BaEuHf2O6 (P4/mmm)

BaEuHf2O6 was derived from BaEuTi2O6 (P4/mmm; itself made from EuTiO3 by substitution) by replacing Ti by Hf.

How was it computed?
We optimised the atoms and lattice with plane-wave PBEsol in VASP, keeping the symmetry. For comparison we relaxed it with the machine-learned potential PET-OMat-S.

Computing times, on virtual CPUs of a shared server
Method | k-points | One run
PBEsol (VASP) | 6×6×9 | 1.7 min on 16 CPUs
PET-OMat-S | n/a | under 1 s on 1 CPU
One run is the wall time to compute the 10-atom cell from scratch, at fixed geometry with those k-points, plus any analysis of its bands, orbitals and charges, which differs between methods.

A machine-learned potential finds that this structure, once disturbed, distorts and gains at least 10 meV per atom. PBEsol: Without U the 4f levels lie too near the Fermi level. The spins were started parallel, and another order may lie lower.

Where are the atoms?
The crystal is tetragonal (P4/mmm). Its primitive cell in fractional coordinates:
a, b, c = 5.828, 5.828, 4.117 Å; α, β, γ = 90°, 90°, 90°
O 0.7461 0.2539 0.5
O 0.2539 0.2539 0.5
O 0 0.5 0
O 0.2539 0.7461 0.5
O 0.7461 0.7461 0.5
O 0.5 0 0
Hf 0 0.5 0.5
Hf 0.5 0 0.5
Ba 0 0 0
Eu 0.5 0.5 0

Hf has 6 O at 2.06 Å.

What does the calculation predict?
Property | Method and value
Band gap (eV) | PBEsol gives 0.17
Formation energy (eV/atom) | PBEsol gives −3.445
Spin moment per atom (μB) | PBEsol gives 0.70
Volume per atom (Å³) | PBEsol gives 13.98, PET-OMat-S gives 14.45

The PBEsol gap is so narrow that the bands may be crossed or inverted.

What is known of its stability?
At 0 K, PET-OMat-S finds it unstable, with imaginary vibration at the zone centre (down to 66i cm⁻¹).